Relaxed structures: GeSi7

A uniaxial stress strained GeSi7 along [001]. Positive strain is tensile. The atoms and the rest of the lattice relaxed, so that the only stress is the imposed one.

GeSi7 (Pmm2), relaxed in GAM (VASP):
{"group": "Pmm2", "cell": {"a": 3.863, "b": 7.726, "c": 5.453}, "sites": [["Ge", "1a", 0, 0, 0.5006], ["Si", "1b", 0, 0.5, 0.4994], ["Si", "1c", 0.5, 0, 0.7621], ["Si", "1d", 0.5, 0.5, 0.7463], ["Si", "2g", 0, 0.2559, 0.2458], ["Si", "2h", 0.5, 0.2532, 0]]}

GeSi7 (Pmm2), +1% uniaxial strain along [001], relaxed in r2SCAN (VASP):
{"group": "Pmm2", "cell": {"a": 3.858, "b": 7.714, "c": 5.511}, "sites": [["Ge", "1a", 0, 0, 0.5004], ["Si", "1b", 0, 0.5, 0.4996], ["Si", "1c", 0.5, 0, 0.7573], ["Si", "1d", 0.5, 0.5, 0.7478], ["Si", "2g", 0, 0.2536, 0.2475], ["Si", "2h", 0.5, 0.2519, 0]]}

GeSi7 (Pmm2), +1% uniaxial strain along [001], relaxed in PBEsol (Quantum ESPRESSO):
{"group": "Pmm2", "cell": {"a": 3.853, "b": 7.705, "c": 5.501}, "sites": [["Ge", "1a", 0, 0, 0.5003], ["Si", "1b", 0, 0.5, 0.4997], ["Si", "1c", 0.5, 0, 0.7575], ["Si", "1d", 0.5, 0.5, 0.7477], ["Si", "2g", 0, 0.2536, 0.2474], ["Si", "2h", 0.5, 0.252, 0]]}

GeSi7 (Pmm2), +1% uniaxial strain along [001], relaxed in GAM (VASP):
{"group": "Pmm2", "cell": {"a": 3.853, "b": 7.706, "c": 5.508}, "sites": [["Ge", "1a", 0, 0, 0.5007], ["Si", "1b", 0, 0.5, 0.4994], ["Si", "1c", 0.5, 0, 0.7621], ["Si", "1d", 0.5, 0.5, 0.7463], ["Si", "2g", 0, 0.256, 0.2458], ["Si", "2h", 0.5, 0.2533, 0]]}

GeSi7 (Pmm2), +2% uniaxial strain along [001], relaxed in r2SCAN (VASP):
{"group": "Pmm2", "cell": {"a": 3.848, "b": 7.695, "c": 5.566}, "sites": [["Ge", "1a", 0, 0, 0.5004], ["Si", "1b", 0, 0.5, 0.4996], ["Si", "1c", 0.5, 0, 0.7573], ["Si", "1d", 0.5, 0.5, 0.7478], ["Si", "2g", 0, 0.2536, 0.2475], ["Si", "2h", 0.5, 0.2519, 0]]}

GeSi7 (Pmm2), +2% uniaxial strain along [001], relaxed in PBEsol (Quantum ESPRESSO):
{"group": "Pmm2", "cell": {"a": 3.843, "b": 7.685, "c": 5.555}, "sites": [["Ge", "1a", 0, 0, 0.5004], ["Si", "1b", 0, 0.5, 0.4997], ["Si", "1c", 0.5, 0, 0.7574], ["Si", "1d", 0.5, 0.5, 0.7477], ["Si", "2g", 0, 0.2537, 0.2474], ["Si", "2h", 0.5, 0.252, 0]]}

GeSi7 (Pmm2), +2% uniaxial strain along [001], relaxed in GAM (VASP):
{"group": "Pmm2", "cell": {"a": 3.844, "b": 7.688, "c": 5.562}, "sites": [["Ge", "1a", 0, 0, 0.5007], ["Si", "1b", 0, 0.5, 0.4993], ["Si", "1c", 0.5, 0, 0.7621], ["Si", "1d", 0.5, 0.5, 0.7463], ["Si", "2g", 0, 0.256, 0.2458], ["Si", "2h", 0.5, 0.2533, 0]]}

GeSi7 (Pmm2), +3% uniaxial strain along [001], relaxed in r2SCAN (VASP):
{"group": "Pmm2", "cell": {"a": 3.839, "b": 7.676, "c": 5.62}, "sites": [["Ge", "1a", 0, 0, 0.5004], ["Si", "1b", 0, 0.5, 0.4996], ["Si", "1c", 0.5, 0, 0.7573], ["Si", "1d", 0.5, 0.5, 0.7477], ["Si", "2g", 0, 0.2537, 0.2475], ["Si", "2h", 0.5, 0.2519, 0]]}

GeSi7 (Pmm2), +3% uniaxial strain along [001], relaxed in PBEsol (Quantum ESPRESSO):
{"group": "Pmm2", "cell": {"a": 3.833, "b": 7.665, "c": 5.61}, "sites": [["Ge", "1a", 0, 0, 0.5004], ["Si", "1b", 0, 0.5, 0.4996], ["Si", "1c", 0.5, 0, 0.7574], ["Si", "1d", 0.5, 0.5, 0.7476], ["Si", "2g", 0, 0.2537, 0.2475], ["Si", "2h", 0.5, 0.252, 0]]}

GeSi7 (Pmm2), +3% uniaxial strain along [001], relaxed in GAM (VASP):
{"group": "Pmm2", "cell": {"a": 3.835, "b": 7.67, "c": 5.617}, "sites": [["Ge", "1a", 0, 0, 0.5007], ["Si", "1b", 0, 0.5, 0.4993], ["Si", "1c", 0.5, 0, 0.7621], ["Si", "1d", 0.5, 0.5, 0.7463], ["Si", "2g", 0, 0.2561, 0.2458], ["Si", "2h", 0.5, 0.2533, 0]]}

GeSi7 (Pmm2), +3% uniaxial strain along [001], other dimensions held, relaxed in r2SCAN (VASP):
{"group": "Pmm2", "cell": {"a": 3.868, "b": 7.734, "c": 5.62}, "sites": [["Ge", "1a", 0, 0, 0.5004], ["Si", "1b", 0, 0.5, 0.4996], ["Si", "1c", 0.5, 0, 0.7573], ["Si", "1d", 0.5, 0.5, 0.7477], ["Si", "2g", 0, 0.2537, 0.2475], ["Si", "2h", 0.5, 0.2519, 0]]}

GeSi7 (Pmm2), +3% uniaxial strain along [001], other dimensions held, relaxed in PBEsol (Quantum ESPRESSO):
{"group": "Pmm2", "cell": {"a": 3.864, "b": 7.727, "c": 5.61}, "sites": [["Ge", "1a", 0, 0, 0.5005], ["Si", "1b", 0, 0.5, 0.4995], ["Si", "1c", 0.5, 0, 0.7575], ["Si", "1d", 0.5, 0.5, 0.7476], ["Si", "2g", 0, 0.2537, 0.2474], ["Si", "2h", 0.5, 0.252, 0]]}

GeSi7 (Pmm2), +3% uniaxial strain along [001], other dimensions held, relaxed in GAM (VASP):
{"group": "Pmm2", "cell": {"a": 3.863, "b": 7.726, "c": 5.617}, "sites": [["Ge", "1a", 0, 0, 0.5008], ["Si", "1b", 0, 0.5, 0.4992], ["Si", "1c", 0.5, 0, 0.7622], ["Si", "1d", 0.5, 0.5, 0.7463], ["Si", "2g", 0, 0.2561, 0.2458], ["Si", "2h", 0.5, 0.2533, 0]]}
